Crystal record: Mn4CuAgGa2 (Pm)

This crystal was built from V2CuGa (P21/m) by replacing 50% of the Cu by Ag in an ordered pattern, then replacing V by Mn.

How was it computed?
We optimised the atoms and lattice with plane-wave r2SCAN in our DFT code, keeping the symmetry. For comparison we relaxed it with the hybrid HSE06 (our DFT code), PBEsol (our DFT code) and the machine-learned potential PET-OMat-S.

Computing times, on virtual CPUs of a shared Intel Xeon server
Method | k-points | One run
r2SCAN (our DFT code) | 8×11×4 | 4.3 min on 1 CPU
r2SCAN (VASP) | 8×11×4 | not given
PBEsol (our DFT code) | 8×11×4 | 3.2 min on 1 CPU
r2SCAN (our DFT code, second run) | 8×11×4 | 2.7 min on 1 CPU
HSE06 (our DFT code) | 7×9×3 | 2.8 min on 4 CPUs
PET-OMat-S | n/a | under 1 s on 1 CPU
One run is the wall time to compute the 8-atom cell from scratch, at fixed geometry with those k-points, plus any analysis of its bands, orbitals and charges, which differs between methods.

The cell's proportions changed by 48% as it relaxed. To within 0.02 Å, the relaxed crystal has the higher symmetry Pmm2. In a test of crystals so near a higher symmetry, about one in twenty had stopped over 1 meV per atom short of its minimum. The properties listed below are for a state with no moment on Mn. The formation energy's elemental references include antiferromagnetic fcc Mn. HSE06 tends to make a metal's bands too wide and its moments too large, so a GGA is often nearer to measurement. The density of states is a broadened average over interpolated bands, and can be 20% or more from the value at the Fermi level itself. A review of the runs doubts the formation energy, density of states and volume per atom from r2SCAN (our DFT code), r2SCAN (our DFT code, second run) and HSE06 (our DFT code), as the run may have ended in a false, metastable or unconverged electronic or spin state.

Where are the atoms?
The crystal is monoclinic (Pm). Its primitive cell in extended XYZ format, in Å:
8
Lattice="3.7937 0 0.1007 0 3.7898 0 -0.1869 0 7.0216" pbc="T T T"
Mn -0.014 2.842 0.579
Mn 3.622 0.947 6.477
Mn 1.729 2.842 6.397
Mn 1.88 0.947 0.637
Ag 1.826 2.842 2.713
Cu 1.775 0.947 4.599
Ga -0.124 2.842 4.671
Ga 3.732 0.947 2.416

What does the calculation predict?
Property | r2SCAN | HSE06 | PBEsol | PET-OMat-S
Formation energy (eV/atom) | 0.279 | 1.048 | −0.002 | 0.021
Volume per atom (Å³) | 12.63 | 12.69 | 12.45 | 12.99
Bulk modulus (GPa) | n/a | n/a | n/a | 139
Density of states at E_F (states/eV per atom) | 0.53 | 0.38 | 0.59 | n/a

It has no band gap in r2SCAN, and the states at the Fermi level are mainly Mn d. It has none in HSE06 either.

What is known of its stability?
At 0 K, PET-OMat-S finds no imaginary vibration in a supercell of 32 atoms. In r2SCAN it is unstable against its elements.